Crystal record: Sn2Cd6S7Se (P3m1)

This crystal was built from Pb2Cd6S7Se (P3m1; itself made from CdS by substitution) by replacing Pb by Sn.

How was it computed?
r2SCAN: meta-GGA DFT (VASP), gave the structure
HSE06: hybrid DFT (VASP), at the r2SCAN geometry

Computing times, on virtual CPUs of a shared AMD EPYC server
Method | k-points | One run
r2SCAN (VASP) | 7×7×1 | not given
GLLB-SC (GPAW) | 7×7×1 | 3.9 min on 2 CPUs
TASK (GPAW) | 7×7×1 | 14 min on 6 CPUs
HSE06 (VASP) | 4×4×1 | not given
One run is the wall time to compute the 16-atom cell from scratch, at fixed geometry with those k-points, plus any analysis of its bands, orbitals and charges, which differs between methods.

A machine-learned potential finds that this structure, once disturbed, distorts and gains at least 37 meV per atom. The formation energy's elemental references include the S8 molecule. Optical values are for the mean permittivity over polarisations, from direct transitions, broadened by 0.1 eV or more, and lack excitons, local fields and phonons. They have a k-mesh of their own, which can leave them a few per cent off. For HSE06 they come from the transitions of r2SCAN, all moved by the difference between the direct gaps, which can jump by a few tenths of an eV where that gap changes its k-point or its bands. The onset of absorption is not the band gap. In tests on known crystals, it was typically 23% too low in PBEsol and 8% too low in r2SCAN, but 9% too high with the hybrid HSE06.

What does the calculation predict?
Method | Band gap (eV) | Formation energy (eV/atom) | Volume per atom (Å³) | Onset of strong absorption (10 per μm), in eV
r2SCAN | 1.21 | −0.612 | 27.77 | n/a
HSE06 | 1.69 | n/a | n/a | 2.33

In r2SCAN the gap is direct; the valence edge is mainly Se p; the conduction edge is mainly Cd s, Sn p and S s. LDA in the program Quantum ESPRESSO disagrees on the band gap, giving 0.67 eV. PBEsol in the program VASP disagrees on the onset of strong absorption (10 per μm), giving 1.64 eV.

What is known of its stability?
At 0 K, the machine-learned potential SevenNet-0 finds a vibration that is very soft or unstable.

Where are the atoms?
data_Sn2Cd6S7Se
_symmetry_space_group_name_H-M 'P3m1'
_symmetry_Int_Tables_number 156
_cell_length_a 4.2
_cell_length_b 4.2
_cell_length_c 29.089
_cell_angle_alpha 90
_cell_angle_beta 90
_cell_angle_gamma 120
loop_
_atom_site_label
_atom_site_fract_x
_atom_site_fract_y
_atom_site_fract_z
S1 0.3333 0.6667 0.2175
S2 0 0 0.1025
S3 0.3333 0.6667 0.4811
S4 0 0 0.3326
S5 0.3333 0.6667 0.7124
S6 0 0 0.5975
S7 0 0 0.8275
Se1 0.3333 0.6667 0.9794
Cd1 0.3333 0.6667 0.1282
Cd2 0 0 0.0138
Cd3 0 0 0.2432
Cd4 0.3333 0.6667 0.6231
Cd5 0 0 0.5085
Cd6 0 0 0.7381
Sn1 0.3333 0.6667 0.3769
Sn2 0.3333 0.6667 0.8717